Relaxed structures: BaPbTa2O6

In BaPbTa2O6, a fraction x of the Ta atoms was replaced by Nb. Every composition used one cell of 20 atoms with 4 of these sites, and the atoms and the lattice relaxed.

Ba2Pb2Ta3NbO12 (I4mm), relaxed in PBEsol (VASP):
{"group": "I4mm", "cell": {"a": 5.733, "c": 16.265}, "sites": [["Ba", "4b", 0, 0.5, 0.2506], ["Nb", "2a", 0, 0, 0.3753], ["O", "2a", 0, 0, 0.0007], ["O", "2a", 0, 0, 0.2488], ["O", "2a", 0, 0, 0.5015], ["O", "2a", 0, 0, 0.7498], ["O", "8c", 0.2482, 0.2482, 0.8755], ["O", "8c", 0.25, 0.25, 0.6255], ["Pb", "4b", 0, 0.5, 0.4968], ["Ta", "2a", 0, 0, 0.1253], ["Ta", "2a", 0, 0, 0.6243], ["Ta", "2a", 0, 0, 0.8756]]}

BaPbTaNbO6 (I4/mmm), relaxed in PBEsol (VASP):
{"group": "I4/mmm", "cell": {"a": 5.734, "c": 16.249}, "sites": [["Ba", "4c", 0, 0.5, 0], ["Nb", "4e", 0, 0, 0.1245], ["O", "2a", 0, 0, 0], ["O", "2b", 0, 0, 0.5], ["O", "4e", 0, 0, 0.2505], ["O", "16m", 0.2483, 0.2483, 0.3747], ["Pb", "4d", 0, 0.5, 0.25], ["Ta", "4e", 0, 0, 0.3739]]}

Ba2Pb2TaNb3O12 (I4mm), relaxed in PBEsol (VASP):
{"group": "I4mm", "cell": {"a": 5.732, "c": 16.252}, "sites": [["Ba", "4b", 0, 0.5, 0.2504], ["Nb", "2a", 0, 0, 0.1248], ["Nb", "2a", 0, 0, 0.3749], ["Nb", "2a", 0, 0, 0.8762], ["O", "2a", 0, 0, 0.0009], ["O", "2a", 0, 0, 0.2497], ["O", "2a", 0, 0, 0.5012], ["O", "2a", 0, 0, 0.749], ["O", "8c", 0.2485, 0.2485, 0.625], ["O", "8c", 0.25, 0.25, 0.876], ["Pb", "4b", 0, 0.5, 0.4969], ["Ta", "2a", 0, 0, 0.6245]]}

BaPbNb2O6 (P4/mmm), relaxed in r2SCAN (VASP):
{"group": "P4/mmm", "cell": {"a": 4.076, "c": 8.167}, "sites": [["Ba", "1d", 0.5, 0.5, 0.5], ["Nb", "2g", 0, 0, 0.2484], ["O", "1a", 0, 0, 0], ["O", "1b", 0, 0, 0.5], ["O", "4i", 0, 0.5, 0.2476], ["Pb", "1c", 0.5, 0.5, 0]]}
